Relaxed structures: ZrO2

The amount of Ta in ZrO2 was varied, by putting it in place of one Zr atom in cells of 24 and 12 atoms. In each cell the atoms and the lattice relaxed.

Ta substituting for Zr in ZrO2 (P42/nmc), 12.5% Ta, spin-polarized, relaxed in PBE (VASP):
{"group": "I-4m2", "cell": {"a": 7.243, "c": 10.492}, "sites": [["O", "8i", 0, 0.2397, 0.9054], ["O", "8i", 0, 0.2442, 0.4009], ["O", "8i", 0, 0.2602, 0.1511], ["O", "8i", 0, 0.2632, 0.6527], ["Ta", "2a", 0, 0, 0], ["Zr", "2b", 0, 0, 0.5], ["Zr", "4f", 0, 0.5, 0.0006], ["Zr", "8h", 0.2489, 0.2511, 0.25]]}

Ta substituting for Zr in ZrO2 (P42/nmc), 25% Ta, spin-polarized, relaxed in PBE (VASP):
{"group": "I-42m", "cell": {"a": 5.123, "c": 10.507}, "sites": [["O", "8i", 0.2283, 0.2283, 0.6538], ["O", "8i", 0.2367, 0.2367, 0.906], ["Ta", "2a", 0, 0, 0], ["Zr", "2b", 0, 0, 0.5], ["Zr", "4d", 0, 0.5, 0.25]]}

Ta substituting for Zr in ZrO2 (P42/nmc), 25% Ta, spin-polarized, relaxed in r2SCAN (VASP):
{"group": "I-42m", "cell": {"a": 5.094, "c": 10.413}, "sites": [["O", "8i", 0.2293, 0.2293, 0.6525], ["O", "8i", 0.2387, 0.2387, 0.9047], ["Ta", "2a", 0, 0, 0], ["Zr", "2b", 0, 0, 0.5], ["Zr", "4d", 0, 0.5, 0.25]]}
